Relaxed structures: Ba2ScBiO6

The Sc and Bi atoms of Ba2ScBiO6 were arranged in different patterns on the sites that they share. All patterns used one cell of 20 atoms with 4 of these sites, and the atoms and the lattice relaxed.

Ba2ScBiO6 (Fm-3m), relaxed in r2SCAN (VASP):
{"group": "Fm-3m", "cell": {"a": 8.397}, "sites": [["Ba", "8c", 0.25, 0.25, 0.25], ["Bi", "4a", 0, 0, 0], ["O", "24e", 0, 0, 0.2499], ["Sc", "4b", 0, 0, 0.5]]}

Ba2ScBiO6 (P4/mmm), P4/mmm order with 67% unlike pairs, relaxed in r2SCAN (VASP):
{"group": "P4/mmm", "cell": {"a": 5.931, "c": 4.232}, "sites": [["Ba", "2f", 0, 0.5, 0], ["Bi", "1d", 0.5, 0.5, 0.5], ["O", "1a", 0, 0, 0], ["O", "1c", 0.5, 0.5, 0], ["O", "4k", 0.2532, 0.2532, 0.5], ["Sc", "1b", 0, 0, 0.5]]}

Ba2ScBiO6 (P4/mmm), P4/mmm order with 67% unlike pairs, relaxed in PBEsol (VASP):
{"group": "P4/mmm", "cell": {"a": 5.897, "c": 4.215}, "sites": [["Ba", "2f", 0, 0.5, 0], ["Bi", "1d", 0.5, 0.5, 0.5], ["O", "1a", 0, 0, 0], ["O", "1c", 0.5, 0.5, 0], ["O", "4k", 0.252, 0.252, 0.5], ["Sc", "1b", 0, 0, 0.5]]}

Ba2ScBiO6 (P4/mmm), P4/mmm order with 33% unlike pairs, relaxed in r2SCAN (VASP):
{"group": "P4/mmm", "cell": {"a": 4.219, "c": 8.403}, "sites": [["Ba", "2h", 0.5, 0.5, 0.2733], ["Bi", "1a", 0, 0, 0], ["O", "2e", 0, 0.5, 0.5], ["O", "2f", 0, 0.5, 0], ["O", "2g", 0, 0, 0.244], ["Sc", "1b", 0, 0, 0.5]]}

Ba2ScBiO6 (P4/mmm), P4/mmm order with 33% unlike pairs, relaxed in PBEsol (VASP):
{"group": "P4/mmm", "cell": {"a": 4.2, "c": 8.356}, "sites": [["Ba", "2h", 0.5, 0.5, 0.2742], ["Bi", "1a", 0, 0, 0], ["O", "2e", 0, 0.5, 0.5], ["O", "2f", 0, 0.5, 0], ["O", "2g", 0, 0, 0.2464], ["Sc", "1b", 0, 0, 0.5]]}
